Trigonal Zr4S3SeTe4 from first principles

Zr4S3SeTe4 was built from Sn4S3SeTe4 (P3m1; itself made from SnS2 by substitution) by replacing Sn by Zr.

Structure relaxed by rev-vdW-DF2 in the program VASP. Also run on that structure: r2SCAN (VASP).

Computing times, on virtual CPUs of a shared server
Method | k-points | Work | Runs | Total CPU time
rev-vdW-DF2 (VASP) | 10×10×2 | 6 cells of 12 atoms, relaxed | 62 | 36 h
r2SCAN (VASP) | 10×10×2 | 6 cells of 12 atoms, fixed geometry | 19 | 11 h
This crystal was computed as one of a series. A total includes any relaxation, mostly from another method's geometry, and further runs for band edges, spin states, other properties or references, whose cells and meshes can differ.

The density of states is a broadened average over interpolated bands, and can be 20% or more from the value at the Fermi level itself. The formation energy's elemental references include the S8 molecule.

data_Zr4S3SeTe4
_symmetry_space_group_name_H-M 'P3m1'
_symmetry_Int_Tables_number 156
_cell_length_a 3.811
_cell_length_b 3.811
_cell_length_c 25.812
_cell_angle_alpha 90
_cell_angle_beta 90
_cell_angle_gamma 120
loop_
_atom_site_label
_atom_site_fract_x
_atom_site_fract_y
_atom_site_fract_z
S1 0.6667 0.3333 0.3751
S2 0.3333 0.6667 0.1278
S3 0 0 0.7488
Se1 0 0 0.4928
Zr1 0.3333 0.6667 0.325
Zr2 0.6667 0.3333 0.0773
Zr3 0.3333 0.6667 0.7991
Zr4 0.6667 0.3333 0.5518
Te1 0 0 0.0024
Te2 0 0 0.2501
Te3 0.6667 0.3333 0.8739
Te4 0.3333 0.6667 0.6258

Property | Method and value
Formation energy (eV/atom) | rev-vdW-DF2 gives −1.250
Volume per atom (Å³) | rev-vdW-DF2 gives 27.05
Density of states within 0.4 eV of E_F (states/eV per atom) | rev-vdW-DF2 gives 0.24, r2SCAN gives 0.18

It has no band gap in rev-vdW-DF2, and the states at the Fermi level are mainly Zr d and Te p.